Relaxed structures: Bi2Sb4SeTe8

Sheets with different numbers of (001) layers were taken from layered Bi2Sb4SeTe8, stacked as in the bulk. Indices refer to the conventional cell of the ordered crystal (Cm). Each sheet stands free in vacuum, and its atoms and in-plane lattice relaxed.

Bi2Sb4SeTe8 (Cm), relaxed in HSE06+D3 (VASP):
{"group": "Cm", "cell": {"a": 22.223, "b": 4.271, "c": 11.412, "beta": 115.79}, "sites": [["Bi", "2a", 0.0672, 0, 0.805], ["Bi", "2a", 0.1019, 0.5, 0.1953], ["Sb", "2a", 0.2374, 0.5, 0.8084], ["Sb", "2a", 0.2639, 0, 0.1965], ["Sb", "2a", 0.3997, 0, 0.8067], ["Sb", "2a", 0.4306, 0.5, 0.1978], ["Se", "2a", 0.1926, 0, 0.3392], ["Te", "2a", 0.0001, 0, 0.0043], ["Te", "2a", 0.0222, 0.5, 0.3614], ["Te", "2a", 0.1474, 0, 0.6417], ["Te", "2a", 0.1682, 0.5, 0.0001], ["Te", "2a", 0.3096, 0.5, 0.6445], ["Te", "2a", 0.3339, 0, 0.0028], ["Te", "2a", 0.3552, 0.5, 0.3581], ["Te", "2a", 0.47, 0, 0.6382]]}

Bi2Sb4SeTe8 (Cm), relaxed in rVV10 (our DFT code):
{"group": "Cm", "cell": {"a": 22.852, "b": 4.397, "c": 11.411, "beta": 116.52}, "sites": [["Bi", "2a", 0.3965, 0, 0.7976], ["Bi", "2a", 0.4331, 0.5, 0.1992], ["Sb", "2a", 0.068, 0, 0.7982], ["Sb", "2a", 0.1019, 0.5, 0.1996], ["Sb", "2a", 0.2353, 0.5, 0.7976], ["Sb", "2a", 0.2646, 0, 0.1984], ["Se", "2a", 0.3058, 0.5, 0.6481], ["Te", "2a", 0.0307, 0.5, 0.3698], ["Te", "2a", 0.1427, 0, 0.6329], ["Te", "2a", 0.1664, 0.5, 0.9968], ["Te", "2a", 0.1934, 0, 0.3672], ["Te", "2a", 0.332, 0, 0.0002], ["Te", "2a", 0.3555, 0.5, 0.3698], ["Te", "2a", 0.4749, 0, 0.6294], ["Te", "2a", 0.4992, 0.5, 0.9952]]}

Bi2Sb4SeTe8 (Cm), relaxed in r2SCAN+D3(BJ) (our DFT code):
{"group": "Cm", "cell": {"a": 22.312, "b": 4.291, "c": 11.446, "beta": 115.73}, "sites": [["Bi", "2a", 0.0676, 0, 0.8051], ["Bi", "2a", 0.102, 0.5, 0.1966], ["Sb", "2a", 0.2373, 0.5, 0.8082], ["Sb", "2a", 0.2636, 0, 0.1965], ["Sb", "2a", 0.3998, 0, 0.8067], ["Sb", "2a", 0.4305, 0.5, 0.1969], ["Se", "2a", 0.1923, 0, 0.3407], ["Te", "2a", 0.0004, 0, 0.0044], ["Te", "2a", 0.0222, 0.5, 0.3613], ["Te", "2a", 0.1475, 0, 0.6409], ["Te", "2a", 0.168, 0.5, 0.9998], ["Te", "2a", 0.3095, 0.5, 0.6436], ["Te", "2a", 0.3338, 0, 0.003], ["Te", "2a", 0.3549, 0.5, 0.3579], ["Te", "2a", 0.4706, 0, 0.6384]]}

A sheet of Bi2Sb4SeTe8 (Cm), 1 layer, relaxed in HSE06+D3 (VASP):
15
Lattice="11.2775 0.0047 0 -0.8046 4.1787 0 0 0 20.5638" pbc="T T F"
Te 9.593 1.847 6.57
Te 5.59 3.243 6.572
Se 2.537 0.489 6.796
Sb 4.785 0.921 8.236
Sb 7.994 3.706 8.236
Bi 0.862 2.333 8.28
Te 10.45 4.179 10.249
Te 7.253 1.397 10.269
Te 3.262 2.795 10.287
Bi 2.405 0.463 12.306
Sb 9.645 1.857 12.281
Sb 5.692 3.263 12.259
Te 4.938 0.951 13.97
Te 0.705 2.303 14.033
Te 8.072 3.721 13.95

A sheet of Bi2Sb4SeTe8 (Cm), 1 layer, relaxed in rVV10 (our DFT code):
15
Lattice="11.5202 0.0029 0 -0.8227 4.2723 0 0 0 20.5638" pbc="T T F"
Te 9.815 1.89 6.473
Te 5.708 3.315 6.485
Se 2.57 0.495 6.697
Sb 4.885 0.941 8.191
Bi 0.875 2.384 8.211
Sb 8.178 3.79 8.187
Te 10.681 4.272 10.249
Te 7.405 1.426 10.264
Te 3.322 2.855 10.293
Sb 9.86 1.899 12.328
Sb 5.807 3.333 12.317
Bi 2.461 0.474 12.359
Te 8.247 3.803 14.045
Te 5.034 0.969 14.071
Te 0.732 2.356 14.124

A sheet of Bi2Sb4SeTe8 (Cm), 1 layer, relaxed in r2SCAN+D3(BJ) (our DFT code):
15
Lattice="11.316 0.0036 0 -0.8078 4.1952 0 0 0 20.5638" pbc="T T F"
Te 9.633 1.855 6.546
Te 5.605 3.255 6.553
Se 2.538 0.489 6.774
Sb 4.799 0.924 8.231
Sb 8.026 3.721 8.229
Bi 0.862 2.341 8.262
Te 10.489 4.195 10.248
Te 7.277 1.401 10.267
Te 3.267 2.805 10.289
Bi 2.415 0.465 12.317
Sb 9.681 1.864 12.289
Sb 5.708 3.274 12.269
Te 4.951 0.953 13.995
Te 8.1 3.735 13.972
Te 0.715 2.313 14.055

A sheet of Bi2Sb4SeTe8 (Cm), 2 layers, relaxed in HSE06+D3 (VASP):
30
Lattice="11.2949 0.0053 0 -0.8057 4.184 0 0 0 30.7921" pbc="T T F"
Te 9.612 1.851 6.522
Te 5.605 3.249 6.52
Se 2.546 0.49 6.744
Sb 4.797 0.924 8.175
Bi 0.869 2.337 8.225
Sb 8.015 3.713 8.184
Te 7.264 1.399 10.214
Te 3.27 2.799 10.225
Te 10.47 4.186 10.193
Bi 2.42 0.466 12.234
Sb 9.649 1.858 12.219
Sb 5.707 3.268 12.2
Te 4.955 0.954 13.919
Te 8.075 3.724 13.893
Te 0.711 2.306 13.958
Te 3.184 2.783 16.849
Te 10.452 4.182 16.878
Se 7.405 1.426 17.081
Sb 2.382 0.459 18.527
Sb 9.652 1.859 18.546
Bi 5.723 3.272 18.561
Te 4.841 0.932 20.529
Te 0.83 2.329 20.548
Te 8.121 3.733 20.582
Sb 0.066 0.013 22.539
Bi 7.263 1.399 22.595
Sb 3.225 2.79 22.563
Te 2.454 0.473 24.225
Te 9.807 1.888 24.248
Te 5.558 3.24 24.315

A sheet of Bi2Sb4SeTe8 (Cm), 2 layers, relaxed in rVV10 (our DFT code):
30
Lattice="11.5745 0.0028 0 -0.8266 4.2927 0 0 0 30.7921" pbc="T T F"
Te 9.865 1.9 6.469
Te 5.744 3.332 6.464
Se 2.584 0.498 6.689
Sb 4.914 0.946 8.151
Bi 0.885 2.396 8.2
Sb 8.224 3.81 8.166
Te 7.438 1.432 10.242
Te 10.73 4.292 10.229
Te 3.347 2.87 10.255
Bi 2.495 0.48 12.296
Sb 9.883 1.903 12.306
Sb 5.843 3.351 12.283
Te 5.071 0.976 14.048
Te 8.26 3.816 14.033
Te 0.752 2.371 14.057
Te 3.281 2.858 16.733
Te 10.711 4.288 16.778
Se 7.565 1.457 16.93
Sb 2.454 0.472 18.466
Sb 9.878 1.902 18.477
Bi 5.864 3.355 18.462
Te 4.981 0.959 20.491
Te 0.843 2.388 20.513
Te 8.312 3.826 20.563
Sb 0.054 0.01 22.567
Bi 7.446 1.434 22.616
Sb 3.309 2.863 22.577
Te 2.518 0.485 24.276
Te 10.039 1.933 24.313
Te 5.704 3.324 24.364

A sheet of Bi2Sb4SeTe8 (Cm), 2 layers, relaxed in r2SCAN+D3(BJ) (our DFT code):
30
Lattice="11.3378 0.0032 0 -0.8095 4.2041 0 0 0 30.7921" pbc="T T F"
Te 9.655 1.859 6.501
Te 5.622 3.262 6.5
Se 2.546 0.49 6.728
Sb 4.814 0.927 8.168
Bi 0.87 2.348 8.215
Sb 8.05 3.73 8.176
Te 7.29 1.404 10.211
Te 3.28 2.812 10.226
Te 10.51 4.204 10.196
Bi 2.438 0.469 12.241
Sb 9.686 1.865 12.227
Sb 5.729 3.283 12.205
Te 4.978 0.959 13.94
Te 8.102 3.74 13.918
Te 0.723 2.319 13.968
Te 3.197 2.796 16.834
Te 10.488 4.199 16.872
Se 7.426 1.43 17.05
Sb 2.394 0.461 18.532
Sb 9.682 1.864 18.545
Bi 5.742 3.286 18.538
Te 4.868 0.937 20.524
Te 0.829 2.34 20.547
Te 8.145 3.748 20.585
Sb 0.059 0.011 22.55
Bi 7.291 1.404 22.602
Sb 3.239 2.804 22.568
Te 2.466 0.475 24.242
Te 9.839 1.895 24.272
Te 5.586 3.256 24.333
